Relaxed structures: La4AgIn

Films of La4AgIn with (110) faces were cut to different thicknesses. Each has the bulk's composition, and bare surfaces. The in-plane lattice was held at the bulk's, and all atoms relaxed.

La4AgIn (P4/mmm), relaxed in PBEsol:
{"group": "P4/mmm", "cell": {"a": 3.914, "c": 11.46}, "sites": [["Ag", "1a", 0, 0, 0], ["In", "1d", 0.5, 0.5, 0.5], ["La", "2g", 0, 0, 0.3394], ["La", "2h", 0.5, 0.5, 0.1497]]}

La4AgIn (P4/mmm), relaxed in r2SCAN+D3(BJ)-ATM:
{"group": "P4/mmm", "cell": {"a": 3.956, "c": 11.747}, "sites": [["Ag", "1a", 0, 0, 0], ["In", "1d", 0.5, 0.5, 0.5], ["La", "2g", 0, 0, 0.3395], ["La", "2h", 0.5, 0.5, 0.1494]]}

The (110) surface of La4AgIn (P4/mmm), 5.5 Å film, relaxed in r2SCAN:
12
Lattice="11.9737 0 0 0 5.6156 0 0 0 15.7653" pbc="T T F"
In 5.987 0 6.232
La 1.876 0 6.616
La 10.098 0 6.616
La 4.301 2.808 6.57
La 7.672 2.808 6.57
Ag 0 2.808 6.707
Ag 0 0 9.058
La 1.876 2.808 9.149
La 10.098 2.808 9.149
La 4.301 0 9.196
La 7.672 0 9.196
In 5.987 2.808 9.534

The (110) surface of La4AgIn (P4/mmm), 5.5 Å film, relaxed in PBEsol:
12
Lattice="11.4596 0 0 0 5.5355 0 0 0 15.7653" pbc="T T F"
In 5.73 0 6.305
La 1.82 0 6.608
La 9.64 0 6.608
La 4.033 2.768 6.563
La 7.427 2.768 6.563
Ag 0 2.768 6.704
Ag 0 0 9.062
La 4.033 0 9.203
La 7.427 0 9.203
La 1.82 2.768 9.157
La 9.64 2.768 9.157
In 5.73 2.768 9.461

The (110) surface of La4AgIn (P4/mmm), 5.5 Å film, relaxed in r2SCAN+D3(BJ)-ATM:
12
Lattice="11.7464 0 0 0 5.5942 0 0 0 15.7653" pbc="T T F"
In 5.873 0 6.247
La 1.854 0 6.602
La 9.892 0 6.602
La 4.186 2.797 6.556
La 7.561 2.797 6.556
Ag 0 2.797 6.699
Ag 0 0 9.066
La 4.186 0 9.209
La 7.561 0 9.209
La 1.854 2.797 9.163
La 9.892 2.797 9.163
In 5.873 2.797 9.518

The (110) surface of La4AgIn (P4/mmm), 8.3 Å film, relaxed in r2SCAN:
18
Lattice="11.9737 0 0 0 5.6156 0 0 0 18.5306" pbc="T T F"
In 5.987 0 6.171
La 4.333 2.808 6.465
La 7.641 2.808 6.465
La 1.689 0 6.609
La 10.285 0 6.609
Ag 0 2.808 6.637
Ag 0 0 9.265
La 4.198 0 9.265
La 7.776 0 9.265
La 1.846 2.808 9.265
In 5.987 2.808 9.265
La 10.128 2.808 9.265
La 1.689 0 11.922
La 10.285 0 11.922
Ag 0 2.808 11.894
La 4.333 2.808 12.065
La 7.641 2.808 12.065
In 5.987 0 12.359

The (110) surface of La4AgIn (P4/mmm), 8.3 Å film, relaxed in PBEsol:
18
Lattice="11.4596 0 0 0 5.5355 0 0 0 18.5306" pbc="T T F"
In 5.73 0 6.258
La 4.078 2.768 6.483
La 7.381 2.768 6.483
La 1.65 0 6.604
La 9.81 0 6.604
Ag 0 2.768 6.647
Ag 0 0 9.265
La 3.966 0 9.265
La 7.493 0 9.265
La 1.764 2.768 9.265
In 5.73 2.768 9.265
La 9.696 2.768 9.265
La 1.65 0 11.926
La 9.81 0 11.926
Ag 0 2.768 11.883
La 4.078 2.768 12.048
La 7.381 2.768 12.048
In 5.73 0 12.273

The (110) surface of La4AgIn (P4/mmm), 8.3 Å film, relaxed in r2SCAN+D3(BJ)-ATM:
18
Lattice="11.7464 0 0 0 5.5942 0 0 0 18.5306" pbc="T T F"
In 5.873 0 6.183
La 4.224 2.797 6.456
La 7.522 2.797 6.456
La 1.664 0 6.576
La 10.083 0 6.576
Ag 0 2.797 6.634
Ag 0 0 9.265
La 4.085 0 9.265
La 7.661 0 9.265
La 1.815 2.797 9.265
In 5.873 2.797 9.265
La 9.931 2.797 9.265
Ag 0 2.797 11.897
La 1.664 0 11.954
La 10.083 0 11.954
La 4.224 2.797 12.074
La 7.522 2.797 12.074
In 5.873 0 12.347

The (110) surface of La4AgIn (P4/mmm), 11.1 Å film, relaxed in r2SCAN:
24
Lattice="11.9737 0 0 0 5.6156 0 0 0 21.2959" pbc="T T F"
In 5.987 0 6.236
La 4.283 2.808 6.476
La 7.691 2.808 6.476
Ag 0 2.808 6.558
La 1.739 0 6.654
La 10.235 0 6.654
La 4.085 0 9.147
La 7.889 0 9.147
La 1.833 2.808 9.222
La 10.14 2.808 9.222
Ag 0 0 9.323
In 5.987 2.808 9.349
In 5.987 0 11.947
Ag 0 2.808 11.973
La 1.833 0 12.074
La 10.14 0 12.074
La 4.085 2.808 12.149
La 7.889 2.808 12.149
La 1.739 2.808 14.642
La 10.235 2.808 14.642
Ag 0 0 14.738
La 4.283 0 14.82
La 7.691 0 14.82
In 5.987 2.808 15.06

The (110) surface of La4AgIn (P4/mmm), 11.1 Å film, relaxed in PBEsol:
24
Lattice="11.4596 0 0 0 5.5355 0 0 0 21.2959" pbc="T T F"
In 5.73 0 6.298
La 3.997 2.768 6.486
La 7.463 2.768 6.486
Ag 0 2.768 6.621
La 1.735 0 6.701
La 9.725 0 6.701
La 3.896 0 9.158
La 7.563 0 9.158
La 1.768 2.768 9.246
La 9.692 2.768 9.246
Ag 0 0 9.336
In 5.73 2.768 9.321
In 5.73 0 11.975
Ag 0 2.768 11.96
La 1.768 0 12.05
La 9.692 0 12.05
La 3.896 2.768 12.138
La 7.563 2.768 12.138
La 1.735 2.768 14.595
La 9.725 2.768 14.595
Ag 0 0 14.675
La 3.997 0 14.809
La 7.463 0 14.809
In 5.73 2.768 14.998

The (110) surface of La4AgIn (P4/mmm), 11.1 Å film, relaxed in r2SCAN+D3(BJ)-ATM:
24
Lattice="11.7464 0 0 0 5.5942 0 0 0 21.2959" pbc="T T F"
In 5.873 0 6.231
La 4.162 2.797 6.449
La 7.584 2.797 6.449
Ag 0 2.797 6.562
La 1.74 0 6.66
La 10.007 0 6.66
La 3.993 0 9.136
La 7.753 0 9.136
La 1.815 2.797 9.225
La 9.931 2.797 9.225
Ag 0 0 9.331
In 5.873 2.797 9.337
In 5.873 0 11.959
Ag 0 2.797 11.964
La 1.815 0 12.071
La 9.931 0 12.071
La 3.993 2.797 12.16
La 7.753 2.797 12.16
La 1.74 2.797 14.636
La 10.007 2.797 14.636
Ag 0 0 14.733
La 4.162 0 14.847
La 7.584 0 14.847
In 5.873 2.797 15.065
